Relaxed structures: Ag2InGaO4

The amount of N in Ag2InGaO4 was varied, by putting it in place of one O atom (site 2 of 4) in cells of 48 and 16 atoms. In each cell the atoms and the lattice relaxed.

N substituting for O (site 2 of 4) in Ag2InGaO4 (P-6m2), 4.17% N, relaxed in PBE:
{"group": "P31m", "cell": {"a": 5.522, "c": 25.259}, "sites": [["Ag", "1a", 0, 0, 0.5002], ["Ag", "1a", 0, 0, 0.9976], ["Ag", "2b", "1/3", "2/3", 0.5002], ["Ag", "2b", "1/3", "2/3", 0.9995], ["Ag", "3c", 0, 0.3333, 0.2423], ["Ag", "3c", 0, 0.3411, 0.758], ["Ga", "3c", 0, 0.6676, 0.1207], ["Ga", "3c", 0, 0.6714, 0.8805], ["In", "3c", 0, 0.6667, 0.6291], ["In", "3c", 0, 0.6667, 0.3713], ["N", "1a", 0, 0, 0.9168], ["O", "1a", 0, 0, 0.0822], ["O", "1a", 0, 0, 0.4169], ["O", "1a", 0, 0, 0.5835], ["O", "2b", "1/3", "2/3", 0.0828], ["O", "2b", "1/3", "2/3", 0.4169], ["O", "2b", "1/3", "2/3", 0.5834], ["O", "2b", "1/3", "2/3", 0.9175], ["O", "3c", 0, 0.3332, 0.1587], ["O", "3c", 0, 0.3333, 0.3256], ["O", "3c", 0, 0.3334, 0.6747], ["O", "3c", 0, 0.3428, 0.8399]]}

N substituting for O (site 2 of 4) in Ag2InGaO4 (P-6m2), 12.5% N, spin-polarized, relaxed in PBE:
16
Lattice="0 -2.7632 -1.5953 0 2.7632 -1.5953 25.292 0 0" pbc="T T T"
O 4.02 -0.921 -1.595
Ag 6.132 -0.921 -1.595
O 8.235 -0.921 -1.595
O 17.05 -0.921 -1.595
Ag 19.154 -0.921 -1.595
O 21.229 -0.921 -1.595
O 2.096 0.921 -1.595
O 10.538 0.921 -1.595
Ag 12.643 0.921 -1.595
O 14.746 0.921 -1.595
N 23.248 0.921 -1.595
Ag 25.271 0.921 -1.595
Ga 3.061 0 0
In 9.388 0 0
In 15.898 0 0
Ga 22.273 0 0
